Relaxed structures: MoSe2

Biaxial strain was applied to a sheet of MoSe2 in its plane. Positive strain is tensile. Only the atoms relaxed in the strained cells.

A sheet of MoSe2, -1% biaxial strain in its plane, relaxed in PBEsol (GPAW):
3
Lattice="3.234 0 0 -1.617 2.8007 0 0 0 16.3514" pbc="T T F"
Se 0 1.867 6.499
Mo 1.617 0.934 8.176
Se 0 1.867 9.852

A sheet of MoSe2, -0.5% biaxial strain in its plane, relaxed in PBEsol (GPAW):
3
Lattice="3.2503 0 0 -1.6252 2.8149 0 0 0 16.3514" pbc="T T F"
Se 0 1.877 6.505
Mo 1.625 0.938 8.176
Se 0 1.877 9.846

A sheet of MoSe2, +0.5% biaxial strain in its plane, relaxed in PBEsol (GPAW):
3
Lattice="3.283 0 0 -1.6415 2.8432 0 0 0 16.3514" pbc="T T F"
Se 0 1.895 6.517
Mo 1.641 0.948 8.176
Se 0 1.895 9.834
